Relaxed structures: LaPd5Ag2

In LaPd5Ag2, one Pd atom in 20 (next to 4 Ag, 2 La and 6 Pd) was replaced by Li, Pt or Au. All runs used one cell of 32 atoms, in which the atoms and the lattice relaxed.

LaPd5Ag2 (C2/m), relaxed in r2SCAN:
{"group": "C2/m", "cell": {"a": 5.961, "b": 5.96, "c": 8.347, "beta": 110.9}, "sites": [["Ag", "4i", 0.2486, 0.5, 0.4974], ["La", "2a", 0, 0, 0], ["Pd", "2b", 0, 0.5, 0], ["Pd", "8j", 0.1192, 0.2499, 0.7383]]}

LaPd5Ag2 (C2/m), relaxed in PBEsol:
{"group": "C2/m", "cell": {"a": 5.87, "b": 5.869, "c": 8.307, "beta": 110.67}, "sites": [["Ag", "4i", 0.2491, 0.5, 0.4986], ["La", "2a", 0, 0, 0], ["Pd", "2b", 0, 0.5, 0], ["Pd", "8j", 0.1195, 0.2499, 0.739]]}

Li substituting for Pd (next to 4 Ag, 2 La and 6 Pd) in LaPd5Ag2 (C2/m), 1 in 20, relaxed in r2SCAN:
32
Lattice="-2.1054 -2.1111 7.7997 8.4142 0.0005 -0.0018 0.0005 8.4406 -0.0008" pbc="T T T"
Pd 2.134 2.111 0.01
Pd 6.282 2.114 0.007
Pd 2.104 6.33 0
Pd 2.13 0.014 2.033
Pd 6.284 0.014 2.036
Pd 0 2.11 2.021
Pd 2.13 4.206 2.04
Pd 6.284 4.206 2.031
Pd -0.002 6.329 2.021
Pd 4.209 6.331 2.036
Li 4.2 2.112 2.273
Ag 0.004 0.001 3.9
Ag 4.202 -0.015 3.918
Ag 2.091 2.102 3.874
Ag 6.318 2.111 3.869
Ag -0.004 4.219 3.899
Ag 4.211 4.238 3.919
Ag 2.099 6.337 3.872
Ag 6.313 6.328 3.873
Pd 6.316 0.002 5.742
Pd 4.207 2.106 5.729
Pd 2.096 4.218 5.733
Pd 2.097 0.001 5.773
Pd -0.002 2.105 5.765
Pd 6.317 4.217 5.752
Pd -0.001 6.334 5.751
Pd 4.207 6.336 5.773
La -2.103 -2.106 7.791
La 2.103 2.142 7.764
La 6.309 2.104 7.786
Pd 4.207 4.216 7.794
La 2.102 6.298 7.764

Li substituting for Pd (next to 4 Ag, 2 La and 6 Pd) in LaPd5Ag2 (C2/m), 1 in 20, relaxed in PBEsol:
32
Lattice="-2.0759 -2.0808 7.751 8.2985 0.0005 -0.0012 0.0005 8.3206 -0.0006" pbc="T T T"
Pd 2.097 2.08 0.006
Pd 6.204 2.083 0.002
Pd 2.079 6.241 -0.001
Pd 2.092 0.007 2.015
Pd 6.206 0.008 2.018
Pd -0.001 2.08 2.005
Pd 2.092 4.153 2.021
Pd 6.206 4.153 2.015
Pd -0.001 6.24 2.007
Pd 4.151 6.241 2.02
Li 4.147 2.081 2.242
Ag 0.004 0.002 3.871
Ag 4.145 -0.011 3.884
Ag 2.066 2.073 3.854
Ag 6.229 2.08 3.853
Ag -0.003 4.158 3.87
Ag 4.152 4.173 3.883
Ag 2.072 6.246 3.861
Ag 6.226 6.239 3.861
Pd 2.069 0.003 5.741
Pd 6.228 0.003 5.713
Pd 0.001 2.076 5.734
Pd 4.147 2.078 5.703
Pd 2.069 4.157 5.707
Pd 6.228 4.157 5.719
Pd 0.001 6.243 5.722
Pd 4.148 6.244 5.74
La 2.074 2.104 7.726
La 6.223 2.078 7.737
Pd 4.145 4.157 7.746
La 2.074 6.216 7.725
La 6.224 6.242 7.738

Pt substituting for Pd (next to 4 Ag, 2 La and 6 Pd) in LaPd5Ag2 (C2/m), 1 in 20, relaxed in r2SCAN:
32
Lattice="-2.1068 -2.1079 7.8163 8.4216 0.0012 -0.0012 0.0012 8.4251 -0.0014" pbc="T T T"
La 0.001 0.004 0.009
Pd 2.112 2.107 0.004
Pd 6.31 2.106 0.002
La 0.001 4.209 0.009
Pd 2.099 6.319 0.001
Pd 6.325 6.321 0
Pd 2.113 0.007 2.048
Pd 6.308 0.008 2.044
Pd 0 2.105 2.049
Pt 4.211 2.106 2.029
Pd 2.113 4.206 2.046
Pd 6.308 4.206 2.043
Pd 0.001 6.319 2.045
Pd 4.212 6.319 2.038
Ag -0.006 -0.005 3.926
Ag 4.214 0 3.934
Ag 2.107 2.107 3.893
Ag 6.315 2.106 3.894
Ag -0.003 4.214 3.924
Ag 4.213 4.212 3.932
Ag 2.107 6.319 3.88
Ag 6.316 6.321 3.88
Pd 2.102 -0.003 5.759
Pd 6.317 -0.003 5.784
Pd -0.006 2.105 5.764
Pd 4.217 2.106 5.78
Pd 2.102 4.216 5.762
Pd 6.318 4.216 5.774
Pd -0.006 6.317 5.768
Pd 4.217 6.318 5.765
La 2.104 2.112 7.8
La 2.104 6.311 7.801

Pt substituting for Pd (next to 4 Ag, 2 La and 6 Pd) in LaPd5Ag2 (C2/m), 1 in 20, relaxed in PBEsol:
32
Lattice="-2.0729 -2.0743 7.7979 8.287 0.001 -0.0009 0.001 8.2926 -0.001" pbc="T T T"
La 0.001 0.004 0.007
Pd 2.081 2.074 0.005
Pd 6.207 2.073 0.004
La 0.001 4.142 0.006
Pd 2.064 6.219 0.001
Pd 6.224 6.221 0
Pd 2.081 0.008 2.038
Pd 6.206 0.008 2.034
Pd 0 2.072 2.038
Pt 4.144 2.073 2.027
Pd 2.081 4.14 2.036
Pd 6.206 4.14 2.034
Pd 0.001 6.219 2.034
Pd 4.145 6.22 2.03
Ag -0.005 -0.004 3.906
Ag 4.146 -0.002 3.915
Ag 2.071 2.074 3.895
Ag 6.216 2.073 3.896
Ag -0.003 4.148 3.904
Ag 4.146 4.147 3.914
Ag 2.073 6.22 3.883
Ag 6.216 6.221 3.883
Pd 2.068 -0.003 5.754
Pd 6.217 -0.003 5.774
Pd -0.005 2.071 5.757
Pd 4.149 2.072 5.77
Pd 2.068 4.149 5.754
Pd 6.217 4.149 5.766
Pd -0.005 6.218 5.759
Pd 4.149 6.219 5.758
La 2.071 2.083 7.778
La 2.071 6.209 7.779

Au substituting for Pd (next to 4 Ag, 2 La and 6 Pd) in LaPd5Ag2 (C2/m), 1 in 20, relaxed in r2SCAN:
32
Lattice="-2.1028 -2.115 7.8352 8.4074 0.0009 -0.0008 0.0009 8.4558 -0.0009" pbc="T T T"
La 0.003 0.011 0.015
Pd 2.126 2.116 0.002
La 0 4.218 0.012
Pd 2.088 6.34 0.008
Pd 6.321 6.342 -0.001
Pd 2.121 0.001 2.049
Pd 6.287 0.002 2.049
Pd -0.002 2.113 2.044
Pd 6.287 4.227 2.042
Pd -0.002 6.343 2.046
Pd 4.207 6.343 2.037
Au 4.204 2.113 2.093
Pd 2.12 4.226 2.055
Ag -0.003 -0.004 3.926
Ag 2.076 2.103 3.919
Ag 6.329 2.114 3.922
Ag -0.011 4.232 3.919
Ag 2.101 6.35 3.892
Ag 6.307 6.342 3.897
Ag 4.207 -0.028 3.963
Ag 4.217 4.258 3.956
Pd 2.091 4.233 5.746
Pd 2.093 -0.007 5.791
Pd 6.314 -0.005 5.803
Pd -0.011 2.112 5.788
Pd 4.214 2.113 5.78
Pd 6.316 4.233 5.799
Pd -0.01 6.343 5.781
Pd 4.215 6.343 5.798
Pd 4.179 0 7.829
La 2.102 2.167 7.77
La 2.099 6.287 7.771

Au substituting for Pd (next to 4 Ag, 2 La and 6 Pd) in LaPd5Ag2 (C2/m), 1 in 20, relaxed in PBEsol:
32
Lattice="-2.0737 -2.0853 7.7868 8.2917 0.0011 -0.0005 0.0011 8.3375 -0.0007" pbc="T T T"
La 0.003 0.01 0.012
Pd 2.097 2.086 0.003
La 0 4.159 0.01
Pd 2.06 6.252 0.006
Pd 6.234 6.254 -0.001
Pd 2.089 0.001 2.031
Pd 6.202 0.002 2.031
Pd -0.001 2.083 2.027
Pd 2.089 4.168 2.036
Pd 6.203 4.169 2.025
Pd -0.001 6.254 2.028
Pd 4.148 6.254 2.022
Au 4.147 2.084 2.073
Ag -0.003 -0.004 3.895
Ag 4.148 -0.027 3.928
Ag 2.05 2.075 3.901
Ag 6.24 2.085 3.904
Ag -0.009 4.173 3.888
Ag 4.157 4.197 3.922
Ag 2.072 6.261 3.879
Ag 6.221 6.254 3.882
Pd 2.064 4.173 5.72
Pd 2.065 -0.005 5.762
Pd 6.226 -0.004 5.771
Pd -0.009 2.082 5.758
Pd 4.155 2.083 5.75
Pd 6.228 4.174 5.765
Pd -0.009 6.254 5.751
Pd 4.157 6.254 5.766
La 2.074 2.135 7.727
La 2.071 6.201 7.728
Pd 4.122 0 7.782
